Relaxed structures: Ca2CoNi3As4

One point defect at a time was put into Ca2CoNi3As4: Co-on-As antisite (site 1 of 3); Ni interstitial. The perfect cell has 30 atoms. Its lattice was held, and the atoms relaxed.

Ca2CoNi3As4 (P-4m2), spin-polarized, relaxed in PBEsol:
{"group": "P-4m2", "cell": {"a": 4.051, "c": 9.617}, "sites": [["As", "1c", 0.5, 0.5, 0.5], ["As", "1d", 0, 0, 0.5], ["As", "2g", 0, 0.5, 0.8684], ["Ca", "2g", 0, 0.5, 0.2488], ["Co", "1a", 0, 0, 0], ["Ni", "1b", 0.5, 0.5, 0], ["Ni", "2g", 0, 0.5, 0.6259]]}

A neutral Co-on-As antisite (site 1 of 3) in Ca2CoNi3As4 (P-4m2), 30-atom cell, spin-polarized, relaxed in PBEsol:
{"group": "C222", "cell": {"a": 5.729, "b": 17.187, "c": 9.617}, "sites": [["As", "2c", 0, 0.5, 0.5], ["As", "4h", 0, 0.1572, 0.5], ["As", "4h", 0, 0.3332, 0.5], ["As", "4k", 0.25, 0.25, 0.1347], ["As", "8l", 0.249, 0.4159, 0.8698], ["Ca", "4k", 0.25, 0.25, 0.7474], ["Ca", "8l", 0.2499, 0.4163, 0.2478], ["Co", "2b", 0, 0.5, 0], ["Co", "2d", 0, 0, 0.5], ["Co", "4g", 0, 0.1674, 0], ["Ni", "2a", 0, 0, 0], ["Ni", "4g", 0, 0.332, 0], ["Ni", "4k", 0.25, 0.25, 0.3812], ["Ni", "8l", 0.2445, 0.4192, 0.6277]]}

A neutral Ni interstitial in Ca2CoNi3As4 (P-4m2), 30-atom cell, spin-polarized, relaxed in PBEsol:
31
Lattice="4.0509 -4.0509 0 -8.102 -4.051 0 0 0 -9.6175" pbc="T T T"
Ni -1.985 -6.108 -9.595
Co -4.019 -4.09 -9.579
Co 0.018 -4.078 -9.579
Ni -2.016 -2.061 -9.595
Ni 2.051 -2.059 -9.607
Co 0.025 -0.033 -9.59
As -6.055 -4.09 -8.331
As -2 -4.084 -8.342
As 2.055 -4.079 -8.331
Ca -4.028 -6.112 -7.217
Ca -4.026 -2.059 -7.233
Ca 0.027 -2.056 -7.217
Ni -6.062 -4.087 -6.009
Ni -2 -4.084 -6.04
Ni 2.061 -4.082 -6.009
As -4.005 -4.08 -4.852
As 0.004 -4.088 -4.852
As -1.984 -6.103 -4.831
As -2.016 -2.065 -4.831
As 2.051 -2.059 -4.811
As 0.025 -0.033 -4.785
Ni -3.993 -6.043 -3.615
Ni -4.026 -2.059 -3.609
Ni -0.008 -2.125 -3.615
Ca -5.691 -4.088 -2.394
Ca -2 -4.084 -2.387
Ca 1.691 -4.081 -2.394
Ni 0.025 -0.033 -2.449
As -3.99 -6.135 -1.232
As -4.026 -2.059 -1.228
As -0.011 -2.033 -1.232
